Relaxed structures: La2PtSe

Films of La2PtSe with (11-20) faces were cut to different thicknesses. Each has the bulk's composition, and bare surfaces. Indices refer to the conventional cell of the ordered crystal (P63/mmc). The in-plane lattice was held at the bulk's, and all atoms relaxed.

The (11-20) surface of La2PtSe (P63/mmc), 4.1 Å film, relaxed in r2SCAN:
16
Lattice="15.2041 0 0 0 7.2556 0 0 0 15.0584" pbc="T T F"
Se 11.403 0.664 6.401
Se 3.801 6.592 6.401
Pt 0 3.628 6.688
Pt 7.602 3.628 6.688
La 1.795 1.544 6.85
La 5.807 1.544 6.85
La 9.397 5.711 6.85
La 13.409 5.711 6.85
La 9.397 2.084 8.208
La 13.409 2.084 8.208
La 1.795 5.172 8.208
La 5.807 5.172 8.208
Pt 0 0 8.371
Pt 7.602 0 8.371
Se 3.801 2.964 8.658
Se 11.403 4.292 8.658

The (11-20) surface of La2PtSe (P63/mmc), 4.1 Å film, relaxed in PBEsol:
16
Lattice="15.075 0 0 0 7.1305 0 0 0 15.0584" pbc="T T F"
Se 11.306 0.729 6.444
Se 3.769 6.402 6.444
Pt 0 3.565 6.661
Pt 7.537 3.565 6.661
La 1.783 1.467 6.827
La 5.755 1.467 6.827
La 9.32 5.663 6.827
La 13.292 5.663 6.827
La 9.32 2.098 8.231
La 13.292 2.098 8.231
La 1.783 5.033 8.231
La 5.755 5.033 8.231
Pt 0 0 8.397
Pt 7.537 0 8.397
Se 3.769 2.836 8.614
Se 11.306 4.294 8.614

The (11-20) surface of La2PtSe (P63/mmc), 6.2 Å film, relaxed in r2SCAN:
24
Lattice="15.2041 0 0 0 7.2556 0 0 0 17.1168" pbc="T T F"
Se 11.403 0.811 6.496
Pt 0 3.628 6.536
Pt 7.602 3.628 6.536
Se 3.801 6.444 6.496
La 1.71 1.328 6.621
La 5.892 1.328 6.621
La 9.312 5.928 6.621
La 13.494 5.928 6.621
Pt 0 0 8.558
Pt 7.602 0 8.558
La 9.286 2.233 8.558
La 13.52 2.233 8.558
Se 3.801 2.596 8.558
Se 11.403 4.66 8.558
La 1.684 5.023 8.558
La 5.918 5.023 8.558
La 1.71 1.328 10.496
La 5.892 1.328 10.496
La 9.312 5.928 10.496
La 13.494 5.928 10.496
Se 11.403 0.811 10.62
Pt 0 3.628 10.58
Pt 7.602 3.628 10.58
Se 3.801 6.444 10.62

The (11-20) surface of La2PtSe (P63/mmc), 6.2 Å film, relaxed in PBEsol:
24
Lattice="15.075 0 0 0 7.1305 0 0 0 17.1168" pbc="T T F"
Se 11.306 0.816 6.565
La 1.703 1.296 6.639
La 5.834 1.296 6.639
Pt 0 3.565 6.558
Pt 7.537 3.565 6.558
La 9.241 5.835 6.639
La 13.372 5.835 6.639
Se 3.769 6.314 6.565
Pt 0 0 8.558
Pt 7.537 0 8.558
La 9.213 2.231 8.558
La 13.4 2.231 8.558
Se 3.769 2.503 8.558
Se 11.306 4.627 8.558
La 1.675 4.9 8.558
La 5.862 4.9 8.558
La 1.703 1.296 10.478
La 5.834 1.296 10.478
La 9.241 5.835 10.478
La 13.372 5.835 10.478
Se 11.306 0.816 10.552
Pt 0 3.565 10.559
Pt 7.537 3.565 10.559
Se 3.769 6.314 10.552

The (11-20) surface of La2PtSe (P63/mmc), 8.2 Å film, relaxed in r2SCAN:
32
Lattice="15.2041 0 0 0 7.2556 0 0 0 19.1753" pbc="T T F"
Pt 0 3.628 6.38
Pt 7.602 3.628 6.38
Se 11.403 0.775 6.494
Se 3.801 6.481 6.494
La 1.739 1.379 6.718
La 5.864 1.379 6.718
La 9.341 5.877 6.718
La 13.466 5.877 6.718
La 9.287 2.251 8.381
La 13.519 2.251 8.381
La 1.685 5.005 8.381
La 5.917 5.005 8.381
Pt 0 0 8.538
Pt 7.602 0 8.538
Se 3.801 2.63 8.51
Se 11.403 4.626 8.51
Pt 0 3.628 10.637
Pt 7.602 3.628 10.637
Se 11.403 0.998 10.665
Se 3.801 6.257 10.665
La 1.685 1.377 10.794
La 5.917 1.377 10.794
La 9.287 5.879 10.794
La 13.519 5.879 10.794
La 9.341 2.249 12.457
La 13.466 2.249 12.457
La 1.739 5.007 12.457
La 5.864 5.007 12.457
Se 3.801 2.853 12.681
Se 11.403 4.403 12.681
Pt 0 0 12.795
Pt 7.602 0 12.795

The (11-20) surface of La2PtSe (P63/mmc), 8.2 Å film, relaxed in PBEsol:
32
Lattice="15.075 0 0 0 7.1305 0 0 0 19.1753" pbc="T T F"
Pt 0 3.565 6.433
Pt 7.537 3.565 6.433
Se 11.306 0.789 6.602
Se 3.769 6.342 6.602
La 1.719 1.337 6.768
La 5.819 1.337 6.768
La 9.256 5.794 6.768
La 13.356 5.794 6.768
La 9.228 2.262 8.4
La 13.385 2.262 8.4
La 1.69 4.869 8.4
La 5.847 4.869 8.4
Se 3.769 2.533 8.549
Se 11.306 4.597 8.549
Pt 0 0 8.585
Pt 7.537 0 8.585
Se 11.306 1.032 10.626
Pt 0 3.565 10.59
Pt 7.537 3.565 10.59
Se 3.769 6.099 10.626
La 1.69 1.304 10.775
La 5.847 1.304 10.775
La 9.228 5.827 10.775
La 13.385 5.827 10.775
La 9.256 2.229 12.407
La 13.356 2.229 12.407
La 1.719 4.902 12.407
La 5.819 4.902 12.407
Se 3.769 2.776 12.574
Se 11.306 4.354 12.574
Pt 0 0 12.743
Pt 7.537 0 12.743

The (11-20) surface of La2PtSe (P63/mmc), 10.3 Å film, relaxed in r2SCAN:
40
Lattice="15.2041 0 0 0 7.2556 0 0 0 21.2337" pbc="T T F"
Se 11.403 0.792 6.45
Pt 0 3.628 6.459
Pt 7.602 3.628 6.459
Se 3.801 6.464 6.45
La 1.74 1.368 6.617
La 5.862 1.368 6.617
La 9.342 5.888 6.617
La 13.464 5.888 6.617
Pt 0 0 8.434
Pt 7.602 0 8.434
La 9.315 2.243 8.459
La 13.491 2.243 8.459
Se 3.801 2.612 8.471
Se 11.403 4.644 8.471
La 1.713 5.013 8.459
La 5.889 5.013 8.459
Se 11.403 1.068 10.617
La 1.686 1.327 10.617
La 5.916 1.327 10.617
Pt 0 3.628 10.617
Pt 7.602 3.628 10.617
La 9.288 5.929 10.617
La 13.518 5.929 10.617
Se 3.801 6.187 10.617
Pt 0 0 12.799
Pt 7.602 0 12.799
La 9.315 2.243 12.775
La 13.491 2.243 12.775
Se 3.801 2.612 12.763
Se 11.403 4.644 12.763
La 1.713 5.013 12.775
La 5.889 5.013 12.775
La 1.74 1.368 14.617
La 5.862 1.368 14.617
La 9.342 5.888 14.617
La 13.464 5.888 14.617
Se 11.403 0.792 14.783
Pt 0 3.628 14.775
Pt 7.602 3.628 14.775
Se 3.801 6.464 14.783

The (11-20) surface of La2PtSe (P63/mmc), 10.3 Å film, relaxed in PBEsol:
40
Lattice="15.075 0 0 0 7.1305 0 0 0 21.2337" pbc="T T F"
Pt 0 3.565 6.532
Pt 7.537 3.565 6.532
Se 11.306 0.828 6.58
Se 3.769 6.303 6.58
La 1.724 1.313 6.686
La 5.813 1.313 6.686
La 9.262 5.818 6.686
La 13.351 5.818 6.686
Pt 0 0 8.493
Pt 7.537 0 8.493
La 9.251 2.278 8.501
La 13.362 2.278 8.501
Se 3.769 2.494 8.537
Se 11.306 4.637 8.537
La 1.713 4.853 8.501
La 5.824 4.853 8.501
Se 11.306 1.104 10.617
La 1.67 1.241 10.617
La 5.868 1.241 10.617
Pt 0 3.565 10.617
Pt 7.537 3.565 10.617
La 9.207 5.889 10.617
La 13.405 5.889 10.617
Se 3.769 6.027 10.617
Pt 0 0 12.741
Pt 7.537 0 12.741
La 9.251 2.278 12.733
La 13.362 2.278 12.733
Se 3.769 2.494 12.697
Se 11.306 4.637 12.697
La 1.713 4.853 12.733
La 5.824 4.853 12.733
La 1.724 1.313 14.547
La 5.813 1.313 14.547
La 9.262 5.818 14.547
La 13.351 5.818 14.547
Se 11.306 0.828 14.654
Pt 0 3.565 14.702
Pt 7.537 3.565 14.702
Se 3.769 6.303 14.654
